Relaxed structures: Ag3Al4

The amount of Au in Ag3Al4 was varied, by putting it in place of one Ag atom (next to 12 Ag) in cells of 35 and 14 atoms. In each cell the atoms and the lattice relaxed.

Au substituting for Ag (next to 12 Ag) in Ag3Al4 (I4/mmm), 6.67% Au, relaxed in r2SCAN (VASP):
{"group": "I4/m", "cell": {"a": 6.386, "c": 28.206}, "sites": [["Ag", "4e", 0, 0, 0.424], ["Ag", "8h", 0.1011, 0.2993, 0.5], ["Ag", "16i", 0.0997, 0.3002, 0.0763], ["Al", "4e", 0, 0, 0.1449], ["Al", "4e", 0, 0, 0.2854], ["Al", "16i", 0.0997, 0.2999, 0.3555], ["Al", "16i", 0.1002, 0.3002, 0.2147], ["Au", "2a", 0, 0, 0]]}

Au substituting for Ag (next to 12 Ag) in Ag3Al4 (I4/mmm), 6.67% Au, relaxed in PBEsol (VASP):
{"group": "I4/m", "cell": {"a": 6.41, "c": 27.758}, "sites": [["Ag", "4e", 0, 0, 0.4255], ["Ag", "8h", 0.1007, 0.2993, 0.5], ["Ag", "16i", 0.0997, 0.3001, 0.0746], ["Al", "4e", 0, 0, 0.1425], ["Al", "4e", 0, 0, 0.2861], ["Al", "16i", 0.0996, 0.2999, 0.358], ["Al", "16i", 0.1003, 0.3003, 0.214], ["Au", "2a", 0, 0, 0]]}

Au substituting for Ag (next to 12 Ag) in Ag3Al4 (I4/mmm), 16.7% Au, relaxed in r2SCAN (VASP):
14
Lattice="-2.8352 -2.8352 0 2.8606 -2.8606 0 -1.4176 -1.4176 14.188" pbc="T T T"
Au -1.418 -1.418 0
Ag 1.43 -1.43 0
Ag -2.835 -2.835 2.166
Ag 0.013 -2.848 2.167
Al -1.405 -4.265 4.107
Al -1.418 -1.418 4.103
Al -2.835 -2.835 6.079
Al 0.013 -2.848 6.076
Al -1.405 -4.265 8.112
Al -1.418 -1.418 8.109
Al -2.835 -2.835 10.085
Al 0.013 -2.848 10.081
Ag -1.405 -4.265 12.021
Ag -1.418 -1.418 12.022

Au substituting for Ag (next to 12 Ag) in Ag3Al4 (I4/mmm), 16.7% Au, relaxed in PBEsol (VASP):
14
Lattice="-2.8494 -2.8494 0 2.8493 -2.8493 0 -1.4247 -1.4247 14.05" pbc="T T T"
Au -1.425 -1.425 0
Ag 1.425 -1.425 0
Ag -2.849 -2.849 2.101
Ag 0 -2.849 2.101
Al -1.425 -4.274 3.999
Al -1.425 -1.425 3.992
Al -2.849 -2.849 6.001
Al 0 -2.849 5.997
Al -1.425 -1.425 8.049
Al -1.425 -4.274 8.053
Al -2.849 -2.849 10.058
Al 0 -2.849 10.051
Ag -1.425 -4.274 11.949
Ag -1.425 -1.425 11.949
